Relaxed structures: HfZrRu2Sb2

A uniaxial stress strained HfZrRu2Sb2 along [110]. Positive strain is tensile. Indices refer to the conventional cell of the ordered crystal (P-4m2). On the cubic axes of the simpler crystal in which Zr and Hf aren't told apart, [110] is of the type <100>. The atoms and the rest of the lattice relaxed, so that the only stress is the imposed one.

HfZrRu2Sb2 (P-4m2), relaxed in vdW-DF3-opt1 (Quantum ESPRESSO):
{"group": "P-4m2", "cell": {"a": 4.435, "c": 6.275}, "sites": [["Hf", "1c", 0.5, 0.5, 0.5], ["Ru", "2g", 0, 0.5, 0.2522], ["Sb", "1b", 0.5, 0.5, 0], ["Sb", "1d", 0, 0, 0.5], ["Zr", "1a", 0, 0, 0]]}

HfZrRu2Sb2 (P-4m2), relaxed in rVV10 (VASP):
{"group": "P-4m2", "cell": {"a": 4.516, "c": 6.392}, "sites": [["Hf", "1c", 0.5, 0.5, 0.5], ["Ru", "2g", 0, 0.5, 0.2521], ["Sb", "1b", 0.5, 0.5, 0], ["Sb", "1d", 0, 0, 0.5], ["Zr", "1a", 0, 0, 0]]}

HfZrRu2Sb2 (P-4m2), relaxed in LAK (VASP):
{"group": "P-4m2", "cell": {"a": 4.507, "c": 6.371}, "sites": [["Hf", "1c", 0.5, 0.5, 0.5], ["Ru", "2g", 0, 0.5, 0.2526], ["Sb", "1b", 0.5, 0.5, 0], ["Sb", "1d", 0, 0, 0.5], ["Zr", "1a", 0, 0, 0]]}

HfZrRu2Sb2 (P-4m2), relaxed in optB88-vdW (CP2K):
{"group": "P-4m2", "cell": {"a": 4.492, "c": 6.355}, "sites": [["Hf", "1c", 0.5, 0.5, 0.5], ["Ru", "2g", 0, 0.5, 0.2526], ["Sb", "1b", 0.5, 0.5, 0], ["Sb", "1d", 0, 0, 0.5], ["Zr", "1a", 0, 0, 0]]}

HfZrRu2Sb2 (P-4m2), -1.2% uniaxial strain along [110], relaxed in r2SCAN (our DFT code):
{"group": "C222", "cell": {"a": 6.222, "b": 6.324, "c": 6.326}, "sites": [["Hf", "2c", 0, 0.5, 0.5], ["Ru", "4k", 0.25, 0.25, 0.252], ["Sb", "2b", 0, 0.5, 0], ["Sb", "2d", 0, 0, 0.5], ["Zr", "2a", 0, 0, 0]]}

HfZrRu2Sb2 (P-4m2), -1.2% uniaxial strain along [110], relaxed in PBEsol (our DFT code):
{"group": "C222", "cell": {"a": 6.181, "b": 6.284, "c": 6.284}, "sites": [["Hf", "2c", 0, 0.5, 0.5], ["Ru", "4k", 0.25, 0.25, 0.2516], ["Sb", "2b", 0, 0.5, 0], ["Sb", "2d", 0, 0, 0.5], ["Zr", "2a", 0, 0, 0]]}

HfZrRu2Sb2 (P-4m2), -1.2% uniaxial strain along [110], relaxed in vdW-DF3-opt1 (Quantum ESPRESSO):
{"group": "C222", "cell": {"a": 6.197, "b": 6.299, "c": 6.299}, "sites": [["Hf", "2c", 0, 0.5, 0.5], ["Ru", "4k", 0.25, 0.25, 0.2522], ["Sb", "2b", 0, 0.5, 0], ["Sb", "2d", 0, 0, 0.5], ["Zr", "2a", 0, 0, 0]]}

HfZrRu2Sb2 (P-4m2), -1.2% uniaxial strain along [110], relaxed in rVV10 (VASP):
{"group": "C222", "cell": {"a": 6.31, "b": 6.414, "c": 6.416}, "sites": [["Hf", "2c", 0, 0.5, 0.5], ["Ru", "4k", 0.25, 0.25, 0.2521], ["Sb", "2b", 0, 0.5, 0], ["Sb", "2d", 0, 0, 0.5], ["Zr", "2a", 0, 0, 0]]}

HfZrRu2Sb2 (P-4m2), -1.2% uniaxial strain along [110], relaxed in LAK (VASP):
{"group": "C222", "cell": {"a": 6.298, "b": 6.401, "c": 6.393}, "sites": [["Hf", "2c", 0, 0.5, 0.5], ["Ru", "4k", 0.25, 0.25, 0.2527], ["Sb", "2b", 0, 0.5, 0], ["Sb", "2d", 0, 0, 0.5], ["Zr", "2a", 0, 0, 0]]}

HfZrRu2Sb2 (P-4m2), -1.2% uniaxial strain along [110], relaxed in HSE06 (our DFT code):
{"group": "C222", "cell": {"a": 6.2, "b": 6.3, "c": 6.296}, "sites": [["Hf", "2c", 0, 0.5, 0.5], ["Ru", "4k", 0.25, 0.25, 0.2513], ["Sb", "2b", 0, 0.5, 0], ["Sb", "2d", 0, 0, 0.5], ["Zr", "2a", 0, 0, 0]]}

HfZrRu2Sb2 (P-4m2), -1.2% uniaxial strain along [110], relaxed in HSEsol (our DFT code):
{"group": "C222", "cell": {"a": 6.156, "b": 6.254, "c": 6.254}, "sites": [["Hf", "2c", 0, 0.5, 0.5], ["Ru", "4k", 0.25, 0.25, 0.2514], ["Sb", "2b", 0, 0.5, 0], ["Sb", "2d", 0, 0, 0.5], ["Zr", "2a", 0, 0, 0]]}

HfZrRu2Sb2 (P-4m2), -1.2% uniaxial strain along [110], relaxed in optB88-vdW (CP2K):
{"group": "C222", "cell": {"a": 6.276, "b": 6.379, "c": 6.379}, "sites": [["Hf", "2c", 0, 0.5, 0.5], ["Ru", "4k", 0.25, 0.25, 0.2526], ["Sb", "2b", 0, 0.5, 0], ["Sb", "2d", 0, 0, 0.5], ["Zr", "2a", 0, 0, 0]]}

HfZrRu2Sb2 (P-4m2), +1.2% uniaxial strain along [110], relaxed in r2SCAN (our DFT code):
{"group": "C222", "cell": {"a": 6.271, "b": 6.373, "c": 6.28}, "sites": [["Hf", "2c", 0, 0.5, 0.5], ["Ru", "4k", 0.25, 0.25, 0.7479], ["Sb", "2b", 0, 0.5, 0], ["Sb", "2d", 0, 0, 0.5], ["Zr", "2a", 0, 0, 0]]}

HfZrRu2Sb2 (P-4m2), +1.2% uniaxial strain along [110], relaxed in PBEsol (our DFT code):
{"group": "C222", "cell": {"a": 6.231, "b": 6.331, "c": 6.237}, "sites": [["Hf", "2c", 0, 0.5, 0.5], ["Ru", "4k", 0.25, 0.25, 0.7483], ["Sb", "2b", 0, 0.5, 0], ["Sb", "2d", 0, 0, 0.5], ["Zr", "2a", 0, 0, 0]]}

HfZrRu2Sb2 (P-4m2), +1.2% uniaxial strain along [110], relaxed in vdW-DF3-opt1 (Quantum ESPRESSO):
{"group": "C222", "cell": {"a": 6.246, "b": 6.348, "c": 6.252}, "sites": [["Hf", "2c", 0, 0.5, 0.5], ["Ru", "4k", 0.25, 0.25, 0.7478], ["Sb", "2b", 0, 0.5, 0], ["Sb", "2d", 0, 0, 0.5], ["Zr", "2a", 0, 0, 0]]}

HfZrRu2Sb2 (P-4m2), +1.2% uniaxial strain along [110], relaxed in rVV10 (VASP):
{"group": "C222", "cell": {"a": 6.36, "b": 6.463, "c": 6.367}, "sites": [["Hf", "2c", 0, 0.5, 0.5], ["Ru", "4k", 0.25, 0.25, 0.7478], ["Sb", "2b", 0, 0.5, 0], ["Sb", "2d", 0, 0, 0.5], ["Zr", "2a", 0, 0, 0]]}

HfZrRu2Sb2 (P-4m2), +1.2% uniaxial strain along [110], relaxed in LAK (VASP):
{"group": "C222", "cell": {"a": 6.347, "b": 6.451, "c": 6.348}, "sites": [["Hf", "2c", 0, 0.5, 0.5], ["Ru", "4k", 0.25, 0.25, 0.7474], ["Sb", "2b", 0, 0.5, 0], ["Sb", "2d", 0, 0, 0.5], ["Zr", "2a", 0, 0, 0]]}

HfZrRu2Sb2 (P-4m2), +1.2% uniaxial strain along [110], relaxed in HSE06 (our DFT code):
{"group": "C222", "cell": {"a": 6.251, "b": 6.351, "c": 6.247}, "sites": [["Hf", "2c", 0, 0.5, 0.5], ["Ru", "4k", 0.25, 0.25, 0.7485], ["Sb", "2b", 0, 0.5, 0], ["Sb", "2d", 0, 0, 0.5], ["Zr", "2a", 0, 0, 0]]}

HfZrRu2Sb2 (P-4m2), +1.2% uniaxial strain along [110], relaxed in HSEsol (our DFT code):
{"group": "C222", "cell": {"a": 6.205, "b": 6.305, "c": 6.204}, "sites": [["Hf", "2c", 0, 0.5, 0.5], ["Ru", "4k", 0.25, 0.25, 0.7484], ["Sb", "2b", 0, 0.5, 0], ["Sb", "2d", 0, 0, 0.5], ["Zr", "2a", 0, 0, 0]]}

HfZrRu2Sb2 (P-4m2), +1.2% uniaxial strain along [110], relaxed in optB88-vdW (CP2K):
{"group": "C222", "cell": {"a": 6.326, "b": 6.429, "c": 6.331}, "sites": [["Hf", "2c", 0, 0.5, 0.5], ["Ru", "4k", 0.25, 0.25, 0.7474], ["Sb", "2b", 0, 0.5, 0], ["Sb", "2d", 0, 0, 0.5], ["Zr", "2a", 0, 0, 0]]}

HfZrRu2Sb2 (P-4m2), +2.4% uniaxial strain along [110], relaxed in r2SCAN (our DFT code):
{"group": "C222", "cell": {"a": 6.247, "b": 6.448, "c": 6.257}, "sites": [["Hf", "2c", 0, 0.5, 0.5], ["Ru", "4k", 0.25, 0.25, 0.7478], ["Sb", "2b", 0, 0.5, 0], ["Sb", "2d", 0, 0, 0.5], ["Zr", "2a", 0, 0, 0]]}

HfZrRu2Sb2 (P-4m2), +2.4% uniaxial strain along [110], relaxed in PBEsol (our DFT code):
{"group": "C222", "cell": {"a": 6.207, "b": 6.406, "c": 6.214}, "sites": [["Hf", "2c", 0, 0.5, 0.5], ["Ru", "4k", 0.25, 0.25, 0.7482], ["Sb", "2b", 0, 0.5, 0], ["Sb", "2d", 0, 0, 0.5], ["Zr", "2a", 0, 0, 0]]}

HfZrRu2Sb2 (P-4m2), +2.4% uniaxial strain along [110], relaxed in vdW-DF3-opt1 (Quantum ESPRESSO):
{"group": "C222", "cell": {"a": 6.221, "b": 6.423, "c": 6.229}, "sites": [["Hf", "2c", 0, 0.5, 0.5], ["Ru", "4k", 0.25, 0.25, 0.7477], ["Sb", "2b", 0, 0.5, 0], ["Sb", "2d", 0, 0, 0.5], ["Zr", "2a", 0, 0, 0]]}

HfZrRu2Sb2 (P-4m2), +2.4% uniaxial strain along [110], relaxed in rVV10 (VASP):
{"group": "C222", "cell": {"a": 6.334, "b": 6.54, "c": 6.342}, "sites": [["Hf", "2c", 0, 0.5, 0.5], ["Ru", "4k", 0.25, 0.25, 0.7477], ["Sb", "2b", 0, 0.5, 0], ["Sb", "2d", 0, 0, 0.5], ["Zr", "2a", 0, 0, 0]]}

HfZrRu2Sb2 (P-4m2), +2.4% uniaxial strain along [110], relaxed in LAK (VASP):
{"group": "C222", "cell": {"a": 6.322, "b": 6.527, "c": 6.326}, "sites": [["Hf", "2c", 0, 0.5, 0.5], ["Ru", "4k", 0.25, 0.25, 0.7474], ["Sb", "2b", 0, 0.5, 0], ["Sb", "2d", 0, 0, 0.5], ["Zr", "2a", 0, 0, 0]]}

HfZrRu2Sb2 (P-4m2), +2.4% uniaxial strain along [110], relaxed in HSE06 (our DFT code):
{"group": "C222", "cell": {"a": 6.228, "b": 6.426, "c": 6.222}, "sites": [["Hf", "2c", 0, 0.5, 0.5], ["Ru", "4k", 0.25, 0.25, 0.7484], ["Sb", "2b", 0, 0.5, 0], ["Sb", "2d", 0, 0, 0.5], ["Zr", "2a", 0, 0, 0]]}

HfZrRu2Sb2 (P-4m2), +2.4% uniaxial strain along [110], relaxed in HSEsol (our DFT code):
{"group": "C222", "cell": {"a": 6.183, "b": 6.38, "c": 6.179}, "sites": [["Hf", "2c", 0, 0.5, 0.5], ["Ru", "4k", 0.25, 0.25, 0.7483], ["Sb", "2b", 0, 0.5, 0], ["Sb", "2d", 0, 0, 0.5], ["Zr", "2a", 0, 0, 0]]}

HfZrRu2Sb2 (P-4m2), +2.4% uniaxial strain along [110], relaxed in optB88-vdW (CP2K):
{"group": "C222", "cell": {"a": 6.299, "b": 6.505, "c": 6.308}, "sites": [["Hf", "2c", 0, 0.5, 0.5], ["Ru", "4k", 0.25, 0.25, 0.7473], ["Sb", "2b", 0, 0.5, 0], ["Sb", "2d", 0, 0, 0.5], ["Zr", "2a", 0, 0, 0]]}

HfZrRu2Sb2 (P-4m2), +2.4% uniaxial strain along [110], other dimensions held, relaxed in r2SCAN (our DFT code):
{"group": "C222", "cell": {"a": 6.297, "b": 6.448, "c": 6.302}, "sites": [["Hf", "2c", 0, 0.5, 0.5], ["Ru", "4k", 0.25, 0.25, 0.7478], ["Sb", "2b", 0, 0.5, 0], ["Sb", "2d", 0, 0, 0.5], ["Zr", "2a", 0, 0, 0]]}

HfZrRu2Sb2 (P-4m2), +2.4% uniaxial strain along [110], other dimensions held, relaxed in PBEsol (our DFT code):
{"group": "C222", "cell": {"a": 6.256, "b": 6.406, "c": 6.26}, "sites": [["Hf", "2c", 0, 0.5, 0.5], ["Ru", "4k", 0.25, 0.25, 0.7482], ["Sb", "2b", 0, 0.5, 0], ["Sb", "2d", 0, 0, 0.5], ["Zr", "2a", 0, 0, 0]]}

HfZrRu2Sb2 (P-4m2), +2.4% uniaxial strain along [110], other dimensions held, relaxed in vdW-DF3-opt1 (Quantum ESPRESSO):
{"group": "C222", "cell": {"a": 6.273, "b": 6.423, "c": 6.276}, "sites": [["Hf", "2c", 0, 0.5, 0.5], ["Ru", "4k", 0.25, 0.25, 0.7476], ["Sb", "2b", 0, 0.5, 0], ["Sb", "2d", 0, 0, 0.5], ["Zr", "2a", 0, 0, 0]]}

HfZrRu2Sb2 (P-4m2), +2.4% uniaxial strain along [110], other dimensions held, relaxed in rVV10 (VASP):
{"group": "C222", "cell": {"a": 6.386, "b": 6.54, "c": 6.392}, "sites": [["Hf", "2c", 0, 0.5, 0.5], ["Ru", "4k", 0.25, 0.25, 0.7477], ["Sb", "2b", 0, 0.5, 0], ["Sb", "2d", 0, 0, 0.5], ["Zr", "2a", 0, 0, 0]]}

HfZrRu2Sb2 (P-4m2), +2.4% uniaxial strain along [110], other dimensions held, relaxed in LAK (VASP):
{"group": "C222", "cell": {"a": 6.374, "b": 6.527, "c": 6.369}, "sites": [["Hf", "2c", 0, 0.5, 0.5], ["Ru", "4k", 0.25, 0.25, 0.747], ["Sb", "2b", 0, 0.5, 0], ["Sb", "2d", 0, 0, 0.5], ["Zr", "2a", 0, 0, 0]]}

HfZrRu2Sb2 (P-4m2), +2.4% uniaxial strain along [110], other dimensions held, relaxed in HSE06 (our DFT code):
{"group": "C222", "cell": {"a": 6.276, "b": 6.426, "c": 6.271}, "sites": [["Hf", "2c", 0, 0.5, 0.5], ["Ru", "4k", 0.25, 0.25, 0.7483], ["Sb", "2b", 0, 0.5, 0], ["Sb", "2d", 0, 0, 0.5], ["Zr", "2a", 0, 0, 0]]}

HfZrRu2Sb2 (P-4m2), +2.4% uniaxial strain along [110], other dimensions held, relaxed in HSEsol (our DFT code):
{"group": "C222", "cell": {"a": 6.23, "b": 6.38, "c": 6.229}, "sites": [["Hf", "2c", 0, 0.5, 0.5], ["Ru", "4k", 0.25, 0.25, 0.7482], ["Sb", "2b", 0, 0.5, 0], ["Sb", "2d", 0, 0, 0.5], ["Zr", "2a", 0, 0, 0]]}

HfZrRu2Sb2 (P-4m2), +2.4% uniaxial strain along [110], other dimensions held, relaxed in optB88-vdW (CP2K):
{"group": "C222", "cell": {"a": 6.353, "b": 6.505, "c": 6.355}, "sites": [["Hf", "2c", 0, 0.5, 0.5], ["Ru", "4k", 0.25, 0.25, 0.7472], ["Sb", "2b", 0, 0.5, 0], ["Sb", "2d", 0, 0, 0.5], ["Zr", "2a", 0, 0, 0]]}
